CdPb3S2SeTe (I4mm)

CdPb3S2SeTe was derived from Pb4S2SeTe (P4mm; itself made from PbS by substitution) by replacing 25% of the Pb by Mg in an ordered pattern, then replacing Mg by Cd.

We optimised the atoms and lattice with plane-wave r2SCAN in VASP, keeping the symmetry. For comparison we relaxed it with PBEsol (VASP) and the machine-learned potential PET-MAD-S 1.6.

Computing times, on virtual CPUs of a shared Intel Xeon server
Method | k-points | One run
r2SCAN (VASP) | 5×5×5 | 3.7 min on 8 CPUs
PBEsol (VASP) | 5×5×5 | 5.1 min on 4 CPUs
revTPSS (VASP) | 5×5×5 | 13 min on 1 CPU
SCAN+rVV10 (VASP) | 5×5×5 | 8.6 min on 4 CPUs
HSE06 (VASP) | 3×3×3 | 19 min on 16 CPUs
PET-MAD-S 1.6 | n/a | under 1 s on 1 CPU
One run is the wall time to compute the 16-atom cell from scratch, at fixed geometry with those k-points, plus any analysis of its bands, orbitals and charges, which differs between methods.

A machine-learned potential finds that this structure, once disturbed, distorts and gains at least 6 meV per atom. The formation energy's elemental references include the S8 molecule.

Method | Formation energy (eV/atom) | Volume per atom (Å³)
r2SCAN | −0.584 | 28.64
PBEsol | −0.444 | 27.47
PET-MAD-S 1.6 | −0.605 | 28.93

It has no band gap in r2SCAN.

At 0 K, PET-MAD-S 1.6 finds it unstable, with imaginary vibration at the zone centre (down to 67i cm⁻¹).

The crystal is tetragonal (I4mm). Its primitive cell in POSCAR format:
CdPb3S2SeTe
1.0
-4.2951 0 -4.2951
-4.2951 0 4.2951
4.2951 12.4185 0
S Se Te Pb Cd
4 2 2 6 2
Direct
0.2461 0.7461 0.4922
0.7319 0.2319 0.4638
0.1261 0.1261 0.2521
0.6261 0.6261 0.2521
0.0038 0.5038 0.0076
0.521 0.021 0.0421
0.3736 0.3736 0.7472
0.8736 0.8736 0.7472
0.0115 0.0115 0.023
0.5115 0.5115 0.023
0.8861 0.3861 0.7723
0.2399 0.2399 0.4799
0.7399 0.7399 0.4799
0.1275 0.6275 0.2549
0.3527 0.8527 0.7055
0.6287 0.1287 0.2574